Relaxed structures: ZnIn2SiO6

Biaxial strain was applied to ZnIn2SiO6 in the (0001) plane. Positive strain is tensile. Indices refer to the conventional cell of the ordered crystal (R-3). The atoms and the rest of the lattice relaxed, so that the only stress is the imposed one.

ZnIn2SiO6 (R-3), +1% biaxial strain in the (0001) plane, relaxed in PBE (VASP):
{"group": "R-3", "cell": {"a": 5.388, "c": 13.109}, "sites": [["In", "6c", 0, 0, 0.2264], ["O", "18f", 0.0319, 0.2897, 0.0818], ["Si", "3a", 0, 0, 0], ["Zn", "3b", 0, 0, 0.5]]}

ZnIn2SiO6 (R-3), +2% biaxial strain in the (0001) plane, relaxed in PBE (VASP):
{"group": "R-3", "cell": {"a": 5.442, "c": 13.05}, "sites": [["In", "6c", 0, 0, 0.2262], ["O", "18f", 0.0299, 0.2879, 0.0821], ["Si", "3a", 0, 0, 0], ["Zn", "3b", 0, 0, 0.5]]}

ZnIn2SiO6 (R-3), +3% biaxial strain in the (0001) plane, relaxed in PBE (VASP):
{"group": "R-3", "cell": {"a": 5.495, "c": 12.999}, "sites": [["In", "6c", 0, 0, 0.2258], ["O", "18f", 0.0278, 0.2859, 0.0824], ["Si", "3a", 0, 0, 0], ["Zn", "3b", 0, 0, 0.5]]}

ZnIn2SiO6 (R-3), +3% biaxial strain in the (0001) plane, other dimensions held, relaxed in PBE (VASP):
{"group": "R-3", "cell": {"a": 5.495, "c": 13.173}, "sites": [["In", "6c", 0, 0, 0.2239], ["O", "18f", 0.0268, 0.2851, 0.0823], ["Si", "3a", 0, 0, 0], ["Zn", "3b", 0, 0, 0.5]]}
